Relaxed structures: Mg2Pd3Si

One point defect at a time was put into Mg2Pd3Si: Si vacancy; Pd-on-Si antisite. The perfect cell has 24 atoms. Its lattice was held, and the atoms relaxed.

A neutral Si vacancy in Mg2Pd3Si (R-3m), 24-atom cell, relaxed in r2SCAN:
{"group": "R-3m", "cell": {"a": 10.851, "c": 11.271}, "sites": [["Mg", "6c", 0, 0, 0.3735], ["Mg", "18h", 0.0061, 0.5031, 0.6276], ["Pd", "18g", 0, 0.2521, 0.5], ["Pd", "18h", 0.0819, 0.1638, 0.1704], ["Si", "9e", 0, 0.5, 0]]}

A neutral Si vacancy in Mg2Pd3Si (R-3m), 24-atom cell, relaxed in PBEsol:
{"group": "R-3m", "cell": {"a": 10.796, "c": 11.243}, "sites": [["Mg", "6c", 0, 0, 0.3739], ["Mg", "18h", 0.0072, 0.5036, 0.6271], ["Pd", "18g", 0, 0.2521, 0.5], ["Pd", "18h", 0.0819, 0.1637, 0.1704], ["Si", "9e", 0, 0.5, 0]]}

A neutral Pd-on-Si antisite in Mg2Pd3Si (R-3m), 24-atom cell, relaxed in r2SCAN:
{"group": "R-3m", "cell": {"a": 10.851, "c": 11.271}, "sites": [["Mg", "6c", 0, 0, 0.3782], ["Mg", "18h", 0.0136, 0.5068, 0.6289], ["Pd", "3a", 0, 0, 0], ["Pd", "18g", 0, 0.2513, 0.5], ["Pd", "18h", 0.083, 0.1661, 0.1843], ["Si", "9e", 0, 0.5, 0]]}

A neutral Pd-on-Si antisite in Mg2Pd3Si (R-3m), 24-atom cell, relaxed in PBEsol:
{"group": "R-3m", "cell": {"a": 10.796, "c": 11.243}, "sites": [["Mg", "6c", 0, 0, 0.3786], ["Mg", "18h", 0.0142, 0.5071, 0.6284], ["Pd", "3a", 0, 0, 0], ["Pd", "18g", 0, 0.2512, 0.5], ["Pd", "18h", 0.0829, 0.1659, 0.184], ["Si", "9e", 0, 0.5, 0]]}
